Relaxed structures: AgCl

Films of AgCl were cut with (001) or (110) faces. Each has the bulk's composition, and bare surfaces. The in-plane lattice was held at the bulk's, and all atoms relaxed.

The (110) surface of AgCl (Fm-3m), 11.9 Å film, relaxed in PBE (Quantum ESPRESSO):
12
Lattice="3.963 0 0 0 5.6045 0 0 0 22.9182" pbc="T T F"
Cl 1.981 0 6.444
Ag 1.981 2.802 6.759
Ag 0 0 8.272
Cl 0 2.802 8.543
Cl 1.981 0 10.403
Ag 1.981 2.802 10.613
Ag 0 0 12.305
Cl 0 2.802 12.516
Cl 1.981 0 14.375
Ag 1.981 2.802 14.646
Ag 0 0 16.159
Cl 0 2.802 16.474
